Sc2SnSi3O11 (P1)

Sc2SnSi3O11 was modelled from Al2Si4O11 (P-1) by replacing 25% of the Si by Sn in an ordered pattern, then replacing Al by Sc.

Method
Our DFT code relaxed the cell in r2SCAN+D3(BJ), with our DFT code's soft PAW datasets, plane waves to 500 eV, Gaussian smearing of 0.02 eV. A copy was also relaxed with the hybrid HSE06+D3(BJ) (our DFT code) and rVV10 (our DFT code).

Computing times, on virtual CPUs of a shared AMD EPYC server
Method | k-points | One run
r2SCAN+D3(BJ) (our DFT code) | 5×5×3 | 2.5 min on 1 CPU
rVV10 (our DFT code) | 5×5×3 | 2 min on 1 CPU
r2SCAN+rVV10 (our DFT code) | 5×5×3 | 86 s on 1 CPU
MS1 (VASP) | 5×5×3 | not given
DD-r2SCANH (VASP) | 3×3×2 | not given
HSE06+D3(BJ) (our DFT code) | 3×3×2 | 2.3 min on 1 CPU
One run is the wall time to compute the 17-atom cell from scratch, at fixed geometry with those k-points, plus any analysis of its bands, orbitals and charges, which differs between methods. One run of DD-r2SCANH (VASP) leaves out the run for its permittivity. Semilocal runs correct the energies, forces and stresses of HSE06+D3(BJ) (our DFT code) for a coarse k-mesh, and a single run's time leaves them out.

HSE06+D3(BJ) (our DFT code): In tests on layered crystals, this functional made a layer's own lattice about 1% too small, and put the layers about 3% too close. The HSE06+D3(BJ) k-mesh is coarse, which can put its gap about 0.05 eV off.

Structure
The crystal is triclinic (P1). Its primitive cell in extended XYZ format, in Å:
17
Lattice="5.2768 -0.1388 -0.0584 2.404 4.7323 -0.0718 1.6104 -0.2938 9.5703" pbc="T T T"
O 2.713 4.099 0.064
O 1.747 1.363 3.469
O 7.728 3.544 5.722
O 2.621 2.016 8.224
O 5.851 2.133 1.252
O 3.252 0.443 5.786
O 5.617 3.66 3.38
O 5.381 2.645 6.505
O 4.382 1.343 3.349
O 2.931 0.397 1.323
O 4.295 -0.282 8.103
Sc 1.414 0.867 0.011
Sc 6.142 3.705 -0.056
Sn 3.499 2.225 6.491
Si 5.737 2.1 2.871
Si 3.05 0.493 2.951
Si 6.356 3.942 6.505

Stability
At 0 K, r2SCAN+D3(BJ) finds no imaginary vibration at the zone centre.

Properties
Property | r2SCAN+D3(BJ) | HSE06+D3(BJ) | rVV10
Band gap (eV) | 4.05 | 5.29 | 2.97
Formation energy (eV/atom) | −2.909 | −2.812 | −2.784
Volume per atom (Å³) | 14.27 | 14.19 | 14.72
Bulk modulus (GPa) | n/a | 49 | 47
Harmonic-mean electron mass (m_e) | 0.795 | 0.745 | 0.779

In r2SCAN+D3(BJ) the gap is indirect; the valence edge is mainly O p. The hybrid DD-r2SCANH in the program VASP disagrees on the band gap, giving 7.27 eV.